Relaxed structures: Fe5Si3

In Fe5Si3, one Fe atom in 20 (15-fold site) was replaced by Ga, In or Sb. All runs used one cell of 32 atoms, in which the atoms and the lattice relaxed.

Fe5Si3 (P63/mcm), spin-polarized, relaxed in HSEsol:
{"group": "P6_3/mcm", "cell": {"a": 6.709, "c": 4.675}, "sites": [["Fe", "4d", "1/3", "2/3", 0], ["Fe", "6g", 0, 0.236, 0.75], ["Si", "6g", 0, 0.3963, 0.25]]}

Ga substituting for Fe (15-fold site) in Fe5Si3 (P63/mcm), 1 in 20, spin-polarized, relaxed in r2SCAN:
{"group": "Amm2", "cell": {"a": 9.292, "b": 11.728, "c": 6.702}, "sites": [["Fe", "2a", 0, 0, 0.2411], ["Fe", "4c", 0.2507, 0, 0.7637], ["Fe", "4d", 0, 0.1179, 0.8858], ["Fe", "4e", 0.5, 0.1259, 0.876], ["Fe", "8f", 0.1247, 0.1675, 0.5048], ["Fe", "8f", 0.2508, 0.12, 0.1239], ["Fe", "8f", 0.3748, 0.1644, 0.4979], ["Ga", "2b", 0.5, 0, 0.1615], ["Si", "2a", 0, 0, 0.6068], ["Si", "2b", 0.5, 0, 0.6069], ["Si", "4c", 0.243, 0, 0.4018], ["Si", "4d", 0, 0.1982, 0.2027], ["Si", "4e", 0.5, 0.2055, 0.1983], ["Si", "8f", 0.2499, 0.1978, 0.805]]}

Ga substituting for Fe (15-fold site) in Fe5Si3 (P63/mcm), 1 in 20, spin-polarized, relaxed in PBEsol:
{"group": "Amm2", "cell": {"a": 9.23, "b": 11.605, "c": 6.599}, "sites": [["Fe", "2a", 0, 0, 0.2407], ["Fe", "4c", 0.2517, 0, 0.7651], ["Fe", "4d", 0, 0.1198, 0.8843], ["Fe", "4e", 0.5, 0.1269, 0.8737], ["Fe", "8f", 0.1245, 0.1666, 0.504], ["Fe", "8f", 0.2504, 0.121, 0.1262], ["Fe", "8f", 0.3747, 0.1646, 0.4994], ["Ga", "2b", 0.5, 0, 0.1519], ["Si", "2a", 0, 0, 0.6096], ["Si", "2b", 0.5, 0, 0.6056], ["Si", "4c", 0.2437, 0, 0.4004], ["Si", "4d", 0, 0.1976, 0.2012], ["Si", "4e", 0.5, 0.2044, 0.1995], ["Si", "8f", 0.2497, 0.1973, 0.8063]]}

Ga substituting for Fe (15-fold site) in Fe5Si3 (P63/mcm), 1 in 20, spin-polarized, relaxed in r2SCAN+rVV10:
{"group": "Amm2", "cell": {"a": 9.268, "b": 11.702, "c": 6.687}, "sites": [["Fe", "2a", 0, 0, 0.2409], ["Fe", "4c", 0.2507, 0, 0.764], ["Fe", "4d", 0, 0.1178, 0.8857], ["Fe", "4e", 0.5, 0.1256, 0.8763], ["Fe", "8f", 0.1247, 0.1676, 0.5047], ["Fe", "8f", 0.2507, 0.1198, 0.1237], ["Fe", "8f", 0.3748, 0.1644, 0.4979], ["Ga", "2b", 0.5, 0, 0.163], ["Si", "2a", 0, 0, 0.6067], ["Si", "2b", 0.5, 0, 0.6069], ["Si", "4c", 0.2431, 0, 0.4018], ["Si", "4d", 0, 0.1982, 0.2026], ["Si", "4e", 0.5, 0.2056, 0.1983], ["Si", "8f", 0.2499, 0.1978, 0.805]]}

Ga substituting for Fe (15-fold site) in Fe5Si3 (P63/mcm), 1 in 20, spin-polarized, relaxed in HSEsol:
{"group": "Amm2", "cell": {"a": 9.294, "b": 11.782, "c": 6.741}, "sites": [["Fe", "2a", 0, 0, 0.2374], ["Fe", "4c", 0.2514, 0, 0.7678], ["Fe", "4d", 0, 0.1172, 0.8857], ["Fe", "4e", 0.5, 0.127, 0.8764], ["Fe", "8f", 0.1248, 0.1664, 0.503], ["Fe", "8f", 0.2531, 0.1193, 0.1222], ["Fe", "8f", 0.3744, 0.1661, 0.5021], ["Ga", "2b", 0.5, 0, 0.1571], ["Si", "2a", 0, 0, 0.6059], ["Si", "2b", 0.5, 0, 0.6024], ["Si", "4c", 0.248, 0, 0.4008], ["Si", "4d", 0, 0.198, 0.2012], ["Si", "4e", 0.5, 0.204, 0.2016], ["Si", "8f", 0.247, 0.1988, 0.8052]]}

Ga substituting for Fe (15-fold site) in Fe5Si3 (P63/mcm), 1 in 20, spin-polarized, relaxed in HSE06:
{"group": "Amm2", "cell": {"a": 9.399, "b": 11.858, "c": 6.822}, "sites": [["Fe", "2a", 0, 0, 0.237], ["Fe", "4c", 0.2513, 0, 0.7643], ["Fe", "4d", 0, 0.1169, 0.8859], ["Fe", "4e", 0.5, 0.1222, 0.8811], ["Fe", "8f", 0.1249, 0.1667, 0.5027], ["Fe", "8f", 0.2525, 0.119, 0.1207], ["Fe", "8f", 0.3746, 0.1659, 0.5005], ["Ga", "2b", 0.5, 0, 0.1758], ["Si", "2a", 0, 0, 0.6047], ["Si", "2b", 0.5, 0, 0.6028], ["Si", "4c", 0.244, 0, 0.4001], ["Si", "4d", 0, 0.1986, 0.2012], ["Si", "4e", 0.5, 0.2057, 0.2022], ["Si", "8f", 0.2463, 0.1994, 0.8037]]}

In substituting for Fe (15-fold site) in Fe5Si3 (P63/mcm), 1 in 20, spin-polarized, relaxed in r2SCAN:
{"group": "Amm2", "cell": {"a": 9.35, "b": 11.83, "c": 6.701}, "sites": [["Fe", "2a", 0, 0, 0.2403], ["Fe", "4c", 0.2493, 0, 0.7645], ["Fe", "4d", 0, 0.1185, 0.8845], ["Fe", "4e", 0.5, 0.1269, 0.8795], ["Fe", "8f", 0.1244, 0.1676, 0.5038], ["Fe", "8f", 0.2467, 0.1221, 0.1211], ["Fe", "8f", 0.3741, 0.1611, 0.4929], ["In", "2b", 0.5, 0, 0.1986], ["Si", "2a", 0, 0, 0.6069], ["Si", "2b", 0.5, 0, 0.6195], ["Si", "4c", 0.2333, 0, 0.4014], ["Si", "4d", 0, 0.1986, 0.2016], ["Si", "4e", 0.5, 0.2133, 0.1946], ["Si", "8f", 0.2493, 0.1978, 0.8027]]}

In substituting for Fe (15-fold site) in Fe5Si3 (P63/mcm), 1 in 20, spin-polarized, relaxed in PBEsol:
{"group": "Amm2", "cell": {"a": 9.283, "b": 11.71, "c": 6.599}, "sites": [["Fe", "2a", 0, 0, 0.2405], ["Fe", "4c", 0.2506, 0, 0.7645], ["Fe", "4d", 0, 0.1202, 0.8833], ["Fe", "4e", 0.5, 0.1285, 0.8747], ["Fe", "8f", 0.1239, 0.1669, 0.504], ["Fe", "8f", 0.2445, 0.1235, 0.1251], ["Fe", "8f", 0.3741, 0.1616, 0.4939], ["In", "2b", 0.5, 0, 0.1857], ["Si", "2a", 0, 0, 0.6103], ["Si", "2b", 0.5, 0, 0.6164], ["Si", "4c", 0.2353, 0, 0.3999], ["Si", "4d", 0, 0.1978, 0.2009], ["Si", "4e", 0.5, 0.2118, 0.1943], ["Si", "8f", 0.2504, 0.197, 0.8048]]}

In substituting for Fe (15-fold site) in Fe5Si3 (P63/mcm), 1 in 20, spin-polarized, relaxed in r2SCAN+rVV10:
{"group": "Amm2", "cell": {"a": 9.323, "b": 11.801, "c": 6.687}, "sites": [["Fe", "2a", 0, 0, 0.2401], ["Fe", "4c", 0.2492, 0, 0.7647], ["Fe", "4d", 0, 0.1185, 0.8843], ["Fe", "4e", 0.5, 0.1267, 0.8799], ["Fe", "8f", 0.1244, 0.1676, 0.5037], ["Fe", "8f", 0.2468, 0.1219, 0.121], ["Fe", "8f", 0.3742, 0.1611, 0.4931], ["In", "2b", 0.5, 0, 0.1989], ["Si", "2a", 0, 0, 0.6068], ["Si", "2b", 0.5, 0, 0.6195], ["Si", "4c", 0.2336, 0, 0.4014], ["Si", "4d", 0, 0.1985, 0.2014], ["Si", "4e", 0.5, 0.2133, 0.1948], ["Si", "8f", 0.2494, 0.1979, 0.8027]]}

In substituting for Fe (15-fold site) in Fe5Si3 (P63/mcm), 1 in 20, spin-polarized, relaxed in HSEsol:
{"group": "Amm2", "cell": {"a": 9.355, "b": 11.867, "c": 6.716}, "sites": [["Fe", "2a", 0, 0, 0.2316], ["Fe", "4c", 0.2512, 0, 0.7699], ["Fe", "4d", 0, 0.1181, 0.8843], ["Fe", "4e", 0.5, 0.1278, 0.8801], ["Fe", "8f", 0.1246, 0.1667, 0.5024], ["Fe", "8f", 0.2487, 0.1215, 0.1205], ["Fe", "8f", 0.3737, 0.1614, 0.4939], ["In", "2b", 0.5, 0, 0.2029], ["Si", "2a", 0, 0, 0.6063], ["Si", "2b", 0.5, 0, 0.6192], ["Si", "4c", 0.2354, 0, 0.4013], ["Si", "4d", 0, 0.1989, 0.2002], ["Si", "4e", 0.5, 0.2132, 0.1936], ["Si", "8f", 0.248, 0.1981, 0.8036]]}

In substituting for Fe (15-fold site) in Fe5Si3 (P63/mcm), 1 in 20, spin-polarized, relaxed in HSE06:
{"group": "Amm2", "cell": {"a": 9.459, "b": 11.988, "c": 6.806}, "sites": [["Fe", "2a", 0, 0, 0.2347], ["Fe", "4c", 0.2522, 0, 0.7673], ["Fe", "4d", 0, 0.117, 0.8872], ["Fe", "4e", 0.5, 0.126, 0.8774], ["Fe", "8f", 0.1249, 0.167, 0.5035], ["Fe", "8f", 0.247, 0.1221, 0.1213], ["Fe", "8f", 0.3732, 0.1614, 0.4925], ["In", "2b", 0.5, 0, 0.2049], ["Si", "2a", 0, 0, 0.607], ["Si", "2b", 0.5, 0, 0.615], ["Si", "4c", 0.2339, 0, 0.4004], ["Si", "4d", 0, 0.1994, 0.2024], ["Si", "4e", 0.5, 0.2137, 0.1914], ["Si", "8f", 0.2468, 0.1981, 0.8043]]}

Sb substituting for Fe (15-fold site) in Fe5Si3 (P63/mcm), 1 in 20, spin-polarized, relaxed in r2SCAN:
{"group": "Amm2", "cell": {"a": 9.307, "b": 11.911, "c": 6.732}, "sites": [["Fe", "2a", 0, 0, 0.2411], ["Fe", "4c", 0.2518, 0, 0.7657], ["Fe", "4d", 0, 0.1181, 0.8867], ["Fe", "4e", 0.5, 0.1301, 0.8686], ["Fe", "8f", 0.1242, 0.1674, 0.5059], ["Fe", "8f", 0.2475, 0.122, 0.1269], ["Fe", "8f", 0.3742, 0.1643, 0.4965], ["Sb", "2b", 0.5, 0, 0.1484], ["Si", "2a", 0, 0, 0.6094], ["Si", "2b", 0.5, 0, 0.6069], ["Si", "4c", 0.2388, 0, 0.4052], ["Si", "4d", 0, 0.1986, 0.2035], ["Si", "4e", 0.5, 0.2107, 0.1957], ["Si", "8f", 0.249, 0.1973, 0.8066]]}

Sb substituting for Fe (15-fold site) in Fe5Si3 (P63/mcm), 1 in 20, spin-polarized, relaxed in PBEsol:
{"group": "Amm2", "cell": {"a": 9.265, "b": 11.757, "c": 6.614}, "sites": [["Fe", "2a", 0, 0, 0.2408], ["Fe", "4c", 0.2526, 0, 0.7626], ["Fe", "4d", 0, 0.1205, 0.8834], ["Fe", "4e", 0.5, 0.127, 0.8741], ["Fe", "8f", 0.1241, 0.1669, 0.5044], ["Fe", "8f", 0.2477, 0.1229, 0.1266], ["Fe", "8f", 0.3738, 0.1636, 0.4961], ["Sb", "2b", 0.5, 0, 0.1655], ["Si", "2a", 0, 0, 0.6111], ["Si", "2b", 0.5, 0, 0.6086], ["Si", "4c", 0.2352, 0, 0.4018], ["Si", "4d", 0, 0.1976, 0.201], ["Si", "4e", 0.5, 0.2132, 0.1978], ["Si", "8f", 0.2484, 0.1968, 0.806]]}

Sb substituting for Fe (15-fold site) in Fe5Si3 (P63/mcm), 1 in 20, spin-polarized, relaxed in r2SCAN+rVV10:
{"group": "Amm2", "cell": {"a": 9.282, "b": 11.878, "c": 6.712}, "sites": [["Fe", "2a", 0, 0, 0.2408], ["Fe", "4c", 0.2518, 0, 0.766], ["Fe", "4d", 0, 0.1181, 0.8867], ["Fe", "4e", 0.5, 0.1297, 0.8693], ["Fe", "8f", 0.1242, 0.1673, 0.5058], ["Fe", "8f", 0.2475, 0.1218, 0.1265], ["Fe", "8f", 0.3741, 0.1642, 0.4963], ["Sb", "2b", 0.5, 0, 0.1508], ["Si", "2a", 0, 0, 0.6094], ["Si", "2b", 0.5, 0, 0.6072], ["Si", "4c", 0.2386, 0, 0.405], ["Si", "4d", 0, 0.1986, 0.2034], ["Si", "4e", 0.5, 0.211, 0.1958], ["Si", "8f", 0.2491, 0.1974, 0.8064]]}

Sb substituting for Fe (15-fold site) in Fe5Si3 (P63/mcm), 1 in 20, spin-polarized, relaxed in HSEsol:
{"group": "Amm2", "cell": {"a": 9.311, "b": 11.966, "c": 6.741}, "sites": [["Fe", "2a", 0, 0, 0.2322], ["Fe", "4c", 0.2547, 0, 0.7723], ["Fe", "4d", 0, 0.1174, 0.8878], ["Fe", "4e", 0.5, 0.1319, 0.8667], ["Fe", "8f", 0.1247, 0.1665, 0.5054], ["Fe", "8f", 0.2488, 0.1225, 0.1263], ["Fe", "8f", 0.3738, 0.1647, 0.4993], ["Sb", "2b", 0.5, 0, 0.1404], ["Si", "2a", 0, 0, 0.6068], ["Si", "2b", 0.5, 0, 0.6005], ["Si", "4c", 0.2419, 0, 0.4062], ["Si", "4d", 0, 0.1993, 0.2034], ["Si", "4e", 0.5, 0.2096, 0.1966], ["Si", "8f", 0.2457, 0.1987, 0.8076]]}

Sb substituting for Fe (15-fold site) in Fe5Si3 (P63/mcm), 1 in 20, spin-polarized, relaxed in HSE06:
{"group": "Amm2", "cell": {"a": 9.402, "b": 12.072, "c": 6.81}, "sites": [["Fe", "2a", 0, 0, 0.2366], ["Fe", "4c", 0.2516, 0, 0.773], ["Fe", "4d", 0, 0.1169, 0.8891], ["Fe", "4e", 0.5, 0.1336, 0.8615], ["Fe", "8f", 0.1249, 0.1668, 0.506], ["Fe", "8f", 0.2482, 0.1208, 0.1274], ["Fe", "8f", 0.3741, 0.1663, 0.5001], ["Sb", "2b", 0.5, 0, 0.128], ["Si", "2a", 0, 0, 0.608], ["Si", "2b", 0.5, 0, 0.5979], ["Si", "4c", 0.2442, 0, 0.4076], ["Si", "4d", 0, 0.1992, 0.2045], ["Si", "4e", 0.5, 0.2072, 0.1952], ["Si", "8f", 0.2476, 0.1981, 0.8084]]}
